Relaxed structures: Bi2RuFeO6

In Bi2RuFeO6, every Fe atom was replaced by Al or Ti. Each began in the structure of Bi2RuFeO6, and the atoms and the lattice relaxed within its symmetry.

Bi2RuFeO6 (R-3m), spin-polarized, unstable to distortion according to a learned potential, relaxed in PBEsol (GPAW):
{"group": "R-3m", "cell": {"a": 5.54, "c": 14.26}, "sites": [["Bi", "6c", 0, 0, 0.2168], ["Fe", "3b", 0, 0, 0.5], ["O", "18h", 0.0235, 0.5118, 0.7598], ["Ru", "3a", 0, 0, 0]]}

Bi2RuAlO6 (R-3m), spin-polarized, unstable to distortion according to a learned potential, relaxed in PBEsol (GPAW):
{"group": "R-3m", "cell": {"a": 5.373, "c": 14.207}, "sites": [["Al", "3b", 0, 0, 0.5], ["Bi", "6c", 0, 0, 0.2227], ["O", "18h", 0.0138, 0.5069, 0.7622], ["Ru", "3a", 0, 0, 0]]}

Bi2RuTiO6 (R-3m), unstable to distortion according to a learned potential, relaxed in PBEsol (GPAW):
{"group": "R-3m", "cell": {"a": 5.427, "c": 14.596}, "sites": [["Bi", "6c", 0, 0, 0.2216], ["O", "18h", 0.017, 0.5085, 0.7603], ["Ru", "3a", 0, 0, 0], ["Ti", "3b", 0, 0, 0.5]]}

Bi2RuAlO6 (R-3m), held on the lattice of Bi2RuFeO6, spin-polarized, relaxed in r2SCAN (VASP):
{"group": "R-3m", "cell": {"a": 5.583, "c": 14.33}, "sites": [["Al", "3b", 0, 0, 0.5], ["Bi", "6c", 0, 0, 0.2151], ["O", "18h", 0.0142, 0.5071, 0.7641], ["Ru", "3a", 0, 0, 0]]}

Bi2RuAlO6 (R-3m), held on the lattice of Bi2RuFeO6, spin-polarized, relaxed in PBEsol (GPAW):
{"group": "R-3m", "cell": {"a": 5.54, "c": 14.262}, "sites": [["Al", "3b", 0, 0, 0.5], ["Bi", "6c", 0, 0, 0.2171], ["O", "18h", 0.0164, 0.5082, 0.763], ["Ru", "3a", 0, 0, 0]]}
